Relaxed structures: Fe2SeTe

In Fe2SeTe, every Fe atom was replaced by Ni or Cd. Each began in the structure of Fe2SeTe, and the atoms and the lattice relaxed within its symmetry.

Ni2SeTe (P-6m2), relaxed in PBEsol (VASP) (doubtful):
{"group": "P-6m2", "cell": {"a": 3.826, "c": 5.127}, "sites": [["Ni", "2i", "2/3", "1/3", 0.2427], ["Se", "1a", 0, 0, 0], ["Te", "1d", "1/3", "2/3", 0.5]]}

Cd2SeTe (P-6m2), unstable to distortion according to a learned potential, relaxed in PBEsol (VASP):
{"group": "P-6m2", "cell": {"a": 4.111, "c": 6.845}, "sites": [["Cd", "2i", "2/3", "1/3", 0.2358], ["Se", "1a", 0, 0, 0], ["Te", "1d", "1/3", "2/3", 0.5]]}
